Relaxed structures: HfNi2Si2

Films of HfNi2Si2 with (100) faces were cut to different thicknesses. Each has the bulk's composition, and bare surfaces. The in-plane lattice was held at the bulk's, and all atoms relaxed.

The (100) surface of HfNi2Si2 (I4/mmm), 3.7 Å film, relaxed in r2SCAN (VASP):
10
Lattice="9.6103 0 0 0 3.7215 0 0 0 14.8555" pbc="T T F"
Si 1.3 1.861 6.238
Si 8.31 1.861 6.238
Ni 2.447 0 6.604
Ni 7.164 0 6.604
Hf 4.805 1.861 7.169
Hf 0 0 7.686
Ni 2.359 1.861 8.251
Ni 7.252 1.861 8.251
Si 3.505 0 8.617
Si 6.105 0 8.617

The (100) surface of HfNi2Si2 (I4/mmm), 5.6 Å film, relaxed in r2SCAN (VASP):
15
Lattice="9.6103 0 0 0 3.7215 0 0 0 16.7111" pbc="T T F"
Si 1.183 1.861 6.273
Si 8.427 1.861 6.273
Ni 2.339 0 6.588
Ni 7.271 0 6.588
Hf 4.805 1.861 6.797
Hf 0 0 8.356
Si 3.613 0 8.356
Si 5.997 0 8.356
Ni 2.253 1.861 8.356
Ni 7.357 1.861 8.356
Hf 4.805 1.861 9.914
Ni 2.339 0 10.123
Ni 7.271 0 10.123
Si 1.183 1.861 10.438
Si 8.427 1.861 10.438

The (100) surface of HfNi2Si2 (I4/mmm), 7.4 Å film, relaxed in r2SCAN (VASP):
20
Lattice="9.6103 0 0 0 3.7215 0 0 0 18.5666" pbc="T T F"
Si 1.193 1.861 6.274
Si 8.417 1.861 6.274
Ni 2.373 0 6.577
Ni 7.237 0 6.577
Hf 4.805 1.861 6.785
Hf 0 0 8.264
Ni 2.349 1.861 8.31
Ni 7.262 1.861 8.31
Si 3.651 0 8.396
Si 5.959 0 8.396
Si 1.154 1.861 10.171
Si 8.456 1.861 10.171
Ni 2.456 0 10.256
Ni 7.154 0 10.256
Hf 4.805 1.861 10.303
Hf 0 0 11.781
Ni 2.432 1.861 11.989
Ni 7.179 1.861 11.989
Si 3.612 0 12.292
Si 5.998 0 12.292
